Relaxed structures: CoAg

In CoAg, every Co atom was replaced by Ni, Ru or Ir. Each began in the structure of CoAg, and the atoms and the lattice relaxed within its symmetry.

IrAg (P-6m2), held on the lattice of CoAg, relaxed in PBE (VASP):
{"group": "P-6m2", "cell": {"a": 2.709, "c": 4.598}, "sites": [["Ag", "1d", "1/3", "2/3", 0.5], ["Ir", "1a", 0, 0, 0]]}
